Relaxed structures: Ba3SrSn4O12

A uniaxial stress strained Ba3SrSn4O12 along [100]. Positive strain is tensile. Indices refer to the conventional cell of the ordered crystal (Pmm2). The atoms and the rest of the lattice relaxed, so that the only stress is the imposed one.

Ba3SrSn4O12 (Pmm2), relaxed in PBEsol (GPAW):
{"group": "Pmm2", "cell": {"a": 5.803, "b": 8.188, "c": 5.828}, "sites": [["Ba", "1b", 0, 0.5, 0.9986], ["Ba", "1c", 0.5, 0, 0.5006], ["Ba", "1d", 0.5, 0.5, 0.5035], ["O", "1a", 0, 0, 0.5533], ["O", "1b", 0, 0.5, 0.4668], ["O", "1c", 0.5, 0, 0.9651], ["O", "1d", 0.5, 0.5, 0.0364], ["O", "4i", 0.2442, 0.2256, 0.2444], ["O", "4i", 0.2507, 0.2668, 0.7493], ["Sn", "2g", 0, 0.2481, 0.5001], ["Sn", "2h", 0.5, 0.2484, 0.0003], ["Sr", "1a", 0, 0, 0.9999]]}

Ba3SrSn4O12 (Pmm2), -2.4% uniaxial strain along [100], relaxed in PBEsol (GPAW):
{"group": "Pmm2", "cell": {"a": 5.664, "b": 8.232, "c": 5.867}, "sites": [["Ba", "1b", 0, 0.5, 0.9991], ["Ba", "1c", 0.5, 0, 0.5014], ["Ba", "1d", 0.5, 0.5, 0.5029], ["O", "1a", 0, 0, 0.5543], ["O", "1b", 0, 0.5, 0.4648], ["O", "1c", 0.5, 0, 0.9633], ["O", "1d", 0.5, 0.5, 0.0379], ["O", "4i", 0.2445, 0.2246, 0.2447], ["O", "4i", 0.2505, 0.2677, 0.7495], ["Sn", "2g", 0, 0.2481, 0.5], ["Sn", "2h", 0.5, 0.2482, 0.0003], ["Sr", "1a", 0, 0, 0.9989]]}

Ba3SrSn4O12 (Pmm2), -1.2% uniaxial strain along [100], relaxed in PBEsol (GPAW):
{"group": "Pmm2", "cell": {"a": 5.733, "b": 8.209, "c": 5.847}, "sites": [["Ba", "1b", 0, 0.5, 0.9989], ["Ba", "1c", 0.5, 0, 0.5011], ["Ba", "1d", 0.5, 0.5, 0.5032], ["O", "1a", 0, 0, 0.5537], ["O", "1b", 0, 0.5, 0.4659], ["O", "1c", 0.5, 0, 0.9642], ["O", "1d", 0.5, 0.5, 0.0371], ["O", "4i", 0.2443, 0.2252, 0.2446], ["O", "4i", 0.2506, 0.2672, 0.7494], ["Sn", "2g", 0, 0.2481, 0.5001], ["Sn", "2h", 0.5, 0.2483, 0.0003], ["Sr", "1a", 0, 0, 0.9993]]}

Ba3SrSn4O12 (Pmm2), +1.2% uniaxial strain along [100], relaxed in PBEsol (GPAW):
{"group": "Pmm2", "cell": {"a": 5.873, "b": 8.167, "c": 5.811}, "sites": [["Ba", "1a", 0, 0, 0.9983], ["Ba", "1c", 0.5, 0, 0.5039], ["Ba", "1d", 0.5, 0.5, 0.5002], ["O", "1a", 0, 0, 0.4676], ["O", "1b", 0, 0.5, 0.5531], ["O", "1c", 0.5, 0, 0.036], ["O", "1d", 0.5, 0.5, 0.9658], ["O", "4i", 0.244, 0.274, 0.2443], ["O", "4i", 0.2509, 0.2334, 0.7492], ["Sn", "2g", 0, 0.2519, 0.5002], ["Sn", "2h", 0.5, 0.2516, 0.0003], ["Sr", "1b", 0, 0.5, 0.0005]]}

Ba3SrSn4O12 (Pmm2), +2.4% uniaxial strain along [100], relaxed in PBEsol (GPAW):
{"group": "Pmm2", "cell": {"a": 5.942, "b": 8.148, "c": 5.795}, "sites": [["Ba", "1a", 0, 0, 0.998], ["Ba", "1c", 0.5, 0, 0.5043], ["Ba", "1d", 0.5, 0.5, 0.4997], ["O", "1a", 0, 0, 0.4682], ["O", "1b", 0, 0.5, 0.5531], ["O", "1c", 0.5, 0, 0.0357], ["O", "1d", 0.5, 0.5, 0.9663], ["O", "4i", 0.2439, 0.2738, 0.2441], ["O", "4i", 0.2511, 0.2336, 0.749], ["Sn", "2g", 0, 0.2518, 0.5002], ["Sn", "2h", 0.5, 0.2515, 0.0003], ["Sr", "1b", 0, 0.5, 0.0012]]}

Ba3SrSn4O12 (Pmm2), +2.4% uniaxial strain along [100], other dimensions held, relaxed in PBEsol (GPAW):
{"group": "Pmm2", "cell": {"a": 5.942, "b": 8.188, "c": 5.828}, "sites": [["Ba", "1a", 0, 0, 0.9981], ["Ba", "1c", 0.5, 0, 0.5043], ["Ba", "1d", 0.5, 0.5, 0.4999], ["O", "1a", 0, 0, 0.4676], ["O", "1b", 0, 0.5, 0.5532], ["O", "1c", 0.5, 0, 0.0361], ["O", "1d", 0.5, 0.5, 0.9658], ["O", "4i", 0.244, 0.274, 0.2442], ["O", "4i", 0.2511, 0.2334, 0.749], ["Sn", "2g", 0, 0.2519, 0.5002], ["Sn", "2h", 0.5, 0.2516, 0.0002], ["Sr", "1b", 0, 0.5, 0.001]]}
